Magnetic moments of Ca2V3Ag2O10 (I4/mmm)

The starting structure is that of Na2Ca2Ta3O10 (I4/mmm), with Ta replaced by V, and Na replaced by Ag.

Method
VASP relaxed the atoms and the lattice in PBE+U, with PBE PAW potentials (O, Ca_pv, V_pv, Ag), a 520 eV cutoff, Gaussian smearing of 0.05 eV, U = 3.25 eV on V d and 6×6×6 k-points along the computed cell's own vectors. r2SCAN was run once at that geometry, with no U, from the same starting spins. The spins are collinear and spin–orbit coupling is left out, so no moment has an orbital part. An atom's moment is the part within a sphere round it, so the atoms' moments needn't add up to the cell's. In a test, a search of spin orders like the one below ended with antiparallel spins for three in four known antiferromagnets, and with parallel ones for seven in eight ferromagnets.

Computing times, on virtual CPUs of a shared server
Method | k-points | Work | Runs | Total CPU time
PBE+U (VASP) | 6×6×6 | 1 cell of 17 atoms, relaxed | 6 | 4.4 h
r2SCAN (VASP) | 6×6×6 | 1 cell of 17 atoms, fixed geometry | 1 | 59 min
A total includes any relaxation, mostly from another method's geometry, and further runs for band edges, spin states, other properties or references, whose cells and meshes can differ.

A machine-learned potential finds that the relaxed structure, once disturbed, distorts and gains about 31 meV per atom or more. In a metal, r2SCAN tends to overstate moments. The PBE+U formation energy is against the pure elements, each relaxed by the same method but with no U on V. It includes the fitted corrections of Wang et al. (2021) that the Materials Project uses: −0.687 eV for each O and −1.700 eV for each V. In a test on known compounds, such values lay typically 0.05 eV per atom from measured enthalpies, and over 0.18 in one case of ten. It doesn't show whether the crystal is stable against other compounds.

Structure
The crystal is tetragonal (I4/mmm). Its 17-atom cell in extended XYZ format, in Å:
17
Lattice="0 -3.7987 0 -3.7987 0 0 1.8994 -1.8994 -13.9128" pbc="T T T"
O -1.899 -1.899 -12.056
O -1.899 -1.899 -8.197
O 0 -3.799 -1.857
O -1.899 -3.799 -10.223
O 0 -1.899 -10.223
O -1.899 -3.799 -3.69
O 0 -3.799 -5.716
O 0 -1.899 -3.69
O 0 -1.899 0
O -1.899 0 0
Ca 0 -3.799 -11.888
Ca -1.899 -1.899 -2.025
V 0 -3.799 -3.964
V -1.899 -1.899 -9.949
V 0 0 0
Ag 0 -3.799 -8.019
Ag -1.899 -1.899 -5.893

Spin moments in μB, in the same order of atoms:
PBE+U: −0.02 −0.04 −0.02 −0.03 −0.03 −0.03 −0.04 −0.03 −0.02 −0.02 0.00 0.00 0.46 0.46 0.29 −0.01 −0.01
r2SCAN: −0.02 −0.02 −0.02 0.00 0.00 0.00 −0.02 0.00 0.00 0.00 0.00 0.00 0.16 0.16 0.25 0.00 0.00

Results
Property | Method and value
Net spin moment of the 17-atom cell | PBE+U gives 0.95 μB, r2SCAN gives 0.50 μB
Formation energy | PBE+U gives −2.243 eV/atom
Volume | PBE+U gives 11.81 Å³ per atom

In PBE+U the state given has parallel spins, and no gap or one of under 0.1 eV. Its spins started with sizes of 3 μB on V. The crystal was first relaxed from a start with parallel spins, and one other pattern of signs was then tried at that geometry. The first state is the one given. The other had antiparallel spins that cancel, and lay 10 meV per atom of V above it. So small a difference leaves the true order open. The relaxation kept the symmetry of the atoms and their starting spins. Any distortions of under 0.02 Å were then averaged out.